Relaxed structures: IrGe4

In IrGe4, one Ir atom in 6 was replaced by Sc, Zr or Re. All runs used one cell of 30 atoms, in which the atoms and the lattice relaxed.

Sc substituting for Ir in IrGe4 (P3121), 1 in 6, relaxed in r2SCAN:
{"group": "C2", "cell": {"a": 10.714, "b": 6.256, "c": 16.131, "beta": 91.05}, "sites": [["Ge", "4c", 0.0062, 0.9192, 0.2438], ["Ge", "4c", 0.0084, 0.3791, 0.2417], ["Ge", "4c", 0.0365, 0.0309, 0.9189], ["Ge", "4c", 0.0591, 0.0841, 0.4049], ["Ge", "4c", 0.1052, 0.6255, 0.8623], ["Ge", "4c", 0.1138, 0.6293, 0.3491], ["Ge", "4c", 0.1285, 0.3598, 0.5363], ["Ge", "4c", 0.1313, 0.343, 0.0228], ["Ge", "4c", 0.1936, 0.8006, 0.0816], ["Ge", "4c", 0.2246, 0.8044, 0.5958], ["Ge", "4c", 0.2383, 0.0146, 0.812], ["Ge", "4c", 0.2495, 0.0028, 0.2937], ["Ir", "2a", 0, 0.6771, 0], ["Ir", "4c", 0.1499, 0.1486, 0.6736], ["Ir", "4c", 0.1627, 0.152, 0.1597], ["Sc", "2b", 0, 0.7346, 0.5]]}

Sc substituting for Ir in IrGe4 (P3121), 1 in 6, relaxed in PBEsol:
{"group": "C2", "cell": {"a": 10.674, "b": 6.199, "c": 16.065, "beta": 91.27}, "sites": [["Ge", "4c", 0.0081, 0.9094, 0.244], ["Ge", "4c", 0.0105, 0.3754, 0.2436], ["Ge", "4c", 0.0404, 0.0349, 0.9188], ["Ge", "4c", 0.0657, 0.0897, 0.4043], ["Ge", "4c", 0.1051, 0.6214, 0.863], ["Ge", "4c", 0.1166, 0.6295, 0.3526], ["Ge", "4c", 0.1288, 0.3644, 0.5362], ["Ge", "4c", 0.1333, 0.3451, 0.0238], ["Ge", "4c", 0.1925, 0.8008, 0.0819], ["Ge", "4c", 0.218, 0.804, 0.5955], ["Ge", "4c", 0.2383, 0.0143, 0.8105], ["Ge", "4c", 0.2452, 0.5031, 0.7071], ["Ir", "2a", 0, 0.678, 0], ["Ir", "4c", 0.1469, 0.1453, 0.6724], ["Ir", "4c", 0.1624, 0.1504, 0.1601], ["Sc", "2b", 0, 0.7463, 0.5]]}

Zr substituting for Ir in IrGe4 (P3121), 1 in 6, relaxed in r2SCAN:
{"group": "C2", "cell": {"a": 10.674, "b": 6.315, "c": 16.114, "beta": 90.53}, "sites": [["Ge", "4c", 0.0033, 0.3812, 0.2411], ["Ge", "4c", 0.0042, 0.9263, 0.2438], ["Ge", "4c", 0.037, 0.0344, 0.9189], ["Ge", "4c", 0.041, 0.0599, 0.4088], ["Ge", "4c", 0.1061, 0.6296, 0.8618], ["Ge", "4c", 0.1109, 0.6226, 0.3469], ["Ge", "4c", 0.13, 0.3497, 0.0234], ["Ge", "4c", 0.1341, 0.3471, 0.5348], ["Ge", "4c", 0.1931, 0.8074, 0.0818], ["Ge", "4c", 0.2171, 0.8062, 0.597], ["Ge", "4c", 0.2408, 0.02, 0.8132], ["Ge", "4c", 0.2436, 0.0103, 0.2957], ["Ir", "2a", 0, 0.6831, 0], ["Ir", "4c", 0.1555, 0.1543, 0.6756], ["Ir", "4c", 0.1611, 0.1587, 0.1598], ["Zr", "2b", 0, 0.7012, 0.5]]}

Zr substituting for Ir in IrGe4 (P3121), 1 in 6, relaxed in PBEsol:
{"group": "C2", "cell": {"a": 10.622, "b": 6.235, "c": 16.096, "beta": 90.87}, "sites": [["Ge", "4c", 0.0063, 0.9139, 0.744], ["Ge", "4c", 0.0069, 0.3768, 0.743], ["Ge", "4c", 0.0412, 0.0369, 0.4189], ["Ge", "4c", 0.0546, 0.0764, 0.9076], ["Ge", "4c", 0.1055, 0.6246, 0.3627], ["Ge", "4c", 0.1139, 0.6247, 0.8506], ["Ge", "4c", 0.1322, 0.3492, 0.5243], ["Ge", "4c", 0.1336, 0.358, 0.0371], ["Ge", "4c", 0.1922, 0.8052, 0.5819], ["Ge", "4c", 0.216, 0.8049, 0.0964], ["Ge", "4c", 0.2401, 0.0174, 0.3117], ["Ge", "4c", 0.2495, 0.5075, 0.2064], ["Ir", "2b", 0, 0.682, 0.5], ["Ir", "4c", 0.1509, 0.1492, 0.1744], ["Ir", "4c", 0.161, 0.1545, 0.6601], ["Zr", "2a", 0, 0.7197, 0]]}

Re substituting for Ir in IrGe4 (P3121), 1 in 6, relaxed in r2SCAN:
{"group": "C2", "cell": {"a": 10.771, "b": 6.267, "c": 15.658, "beta": 90.32}, "sites": [["Ge", "4c", 0.0028, 0.3875, 0.2501], ["Ge", "4c", 0.0037, 0.933, 0.2497], ["Ge", "4c", 0.0356, 0.0361, 0.9166], ["Ge", "4c", 0.038, 0.0337, 0.4162], ["Ge", "4c", 0.1081, 0.6299, 0.8578], ["Ge", "4c", 0.1149, 0.6197, 0.3622], ["Ge", "4c", 0.1238, 0.3492, 0.5243], ["Ge", "4c", 0.1303, 0.3526, 0.0245], ["Ge", "4c", 0.19, 0.8042, 0.5853], ["Ge", "4c", 0.1931, 0.8092, 0.0835], ["Ge", "4c", 0.24, 0.0171, 0.3074], ["Ge", "4c", 0.2406, 0.0218, 0.8086], ["Ir", "2a", 0, 0.6842, 0], ["Ir", "4c", 0.1568, 0.1578, 0.6689], ["Ir", "4c", 0.1603, 0.1612, 0.1648], ["Re", "2b", 0, 0.6897, 0.5]]}

Re substituting for Ir in IrGe4 (P3121), 1 in 6, relaxed in PBEsol:
{"group": "C2", "cell": {"a": 10.708, "b": 6.232, "c": 15.626, "beta": 90.31}, "sites": [["Ge", "4c", 0.0029, 0.3838, 0.2502], ["Ge", "4c", 0.0034, 0.9229, 0.2498], ["Ge", "4c", 0.0403, 0.0395, 0.9166], ["Ge", "4c", 0.0427, 0.0389, 0.4165], ["Ge", "4c", 0.109, 0.6257, 0.859], ["Ge", "4c", 0.1148, 0.6193, 0.3625], ["Ge", "4c", 0.1252, 0.3529, 0.5256], ["Ge", "4c", 0.1314, 0.3541, 0.0253], ["Ge", "4c", 0.1888, 0.8078, 0.5853], ["Ge", "4c", 0.1913, 0.8097, 0.0838], ["Ge", "4c", 0.2422, 0.0186, 0.3067], ["Ge", "4c", 0.2424, 0.0213, 0.8076], ["Ir", "2a", 0, 0.6855, 0], ["Ir", "4c", 0.1556, 0.1571, 0.6686], ["Ir", "4c", 0.1589, 0.1594, 0.1649], ["Re", "2b", 0, 0.6924, 0.5]]}
